Trigonal Co4PtNi2Al from first principles

The starting structure is that of Co2NiAl (Fm-3m), with half of the Al replaced by Pt in one ordered arrangement.

We optimised the atoms and lattice with plane-wave PBEsol in VASP, keeping the symmetry. For comparison we relaxed it with the machine-learned potential PET-OMat-S.

Computing times, on virtual CPUs of a shared server
Method | k-points | One run
PBEsol (VASP) | 11×11×11 | 2.7 min on 12 CPUs
PET-OMat-S | n/a | under 1 s on 1 CPU
One run is the wall time to compute the 8-atom cell from scratch, at fixed geometry with those k-points, plus any analysis of its bands, orbitals and charges, which differs between methods.

A machine-learned potential finds that this structure, once disturbed, distorts and gains at least 100 meV per atom. The density of states is a broadened average over interpolated bands, and can be 20% or more from the value at the Fermi level itself. The spins were started parallel, and another order may lie lower.

{"space_group": "R-3m (No. 166, hexagonal axes)", "abc_angstrom": [4.001, 4.001, 19.677], "angles": [90, 90, 120], "sites": [["Al", "3b", 0, 0, 0.5], ["Co", "6c", 0, 0, 0.3814], ["Co", "6c", 0, 0, 0.1274], ["Ni", "6c", 0, 0, 0.2529], ["Pt", "3a", 0, 0, 0]]}

At 0 K, PET-OMat-S finds it unstable against strain.

Property | PBEsol | PET-OMat-S
Formation energy (eV/atom) | −0.029 | −0.046
Spin moment per atom (μB) | 0.85 | n/a
Volume per atom (Å³) | 11.37 | 11.80
Density of states at E_F (states/eV per atom) | 1.37 | n/a

It has no band gap in PBEsol, and the states at the Fermi level are mainly Co d and Ni d.